Relaxed structures: HfTi2O6

In HfTi2O6, every Ti atom was replaced by Si, Zr or Sn. Each began in the structure of HfTi2O6, and the atoms and the lattice relaxed within its symmetry.

HfTi2O6 (C2), relaxed in PBEsol (VASP):
{"group": "C2", "cell": {"a": 10.269, "b": 5.726, "c": 6.385, "beta": 90.91}, "sites": [["Hf", "2b", 0, 0.5188, 0.5], ["O", "4c", 0.1063, 0.3259, 0.6836], ["O", "4c", 0.1152, 0.7078, 0.3329], ["O", "4c", 0.2184, 0.9655, 0.9686], ["Ti", "4c", 0.2475, 0.2413, 0.8378]]}

HfTi2O6 (C2), relaxed in PBE (CP2K):
{"group": "C2", "cell": {"a": 10.318, "b": 5.755, "c": 6.416, "beta": 91.01}, "sites": [["Hf", "2b", 0, 0.5199, 0.5], ["O", "4c", 0.106, 0.3284, 0.6833], ["O", "4c", 0.1151, 0.7073, 0.3337], ["O", "4c", 0.2178, 0.9634, 0.9667], ["Ti", "4c", 0.2474, 0.2409, 0.8375]]}

HfSi2O6 (C2), relaxed in PBE (CP2K):
{"group": "C2", "cell": {"a": 9.862, "b": 4.97, "c": 5.835, "beta": 91.89}, "sites": [["Hf", "2b", 0, 0.5456, 0.5], ["O", "4c", 0.109, 0.322, 0.7031], ["O", "4c", 0.1232, 0.7551, 0.3192], ["O", "4c", 0.2299, 0.9179, 0.9256], ["Si", "4c", 0.2465, 0.2321, 0.8442]]}

HfZr2O6 (C2), relaxed in PBEsol (VASP):
{"group": "C2", "cell": {"a": 10.667, "b": 6.192, "c": 6.772, "beta": 90.0}, "sites": [["Hf", "2b", 0, 0.4959, 0.5], ["O", "4c", 0.103, 0.6732, 0.3291], ["O", "4c", 0.1103, 0.3195, 0.6602], ["O", "4c", 0.2142, 0.0072, 0.0053], ["Zr", "4c", 0.2479, 0.7521, 0.1673]]}

HfZr2O6 (C2), held on the lattice of HfTi2O6, relaxed in PBEsol (VASP):
{"group": "C2", "cell": {"a": 10.269, "b": 5.731, "c": 6.389, "beta": 90.86}, "sites": [["Hf", "2b", 0, 0.5563, 0.5], ["O", "4c", 0.0651, 0.3572, 0.7222], ["O", "4c", 0.1422, 0.7401, 0.3905], ["O", "4c", 0.2099, 0.9016, 0.9284], ["Zr", "4c", 0.2279, 0.2229, 0.8294]]}

HfZr2O6 (C2), held on the lattice of HfTi2O6, relaxed in PBE (CP2K):
{"group": "C2", "cell": {"a": 10.316, "b": 5.762, "c": 6.421, "beta": 90.9}, "sites": [["Hf", "2b", 0, 0.5567, 0.5], ["O", "4c", 0.0649, 0.3584, 0.7208], ["O", "4c", 0.1416, 0.7391, 0.3912], ["O", "4c", 0.2096, 0.9013, 0.9284], ["Zr", "4c", 0.2279, 0.2229, 0.8287]]}
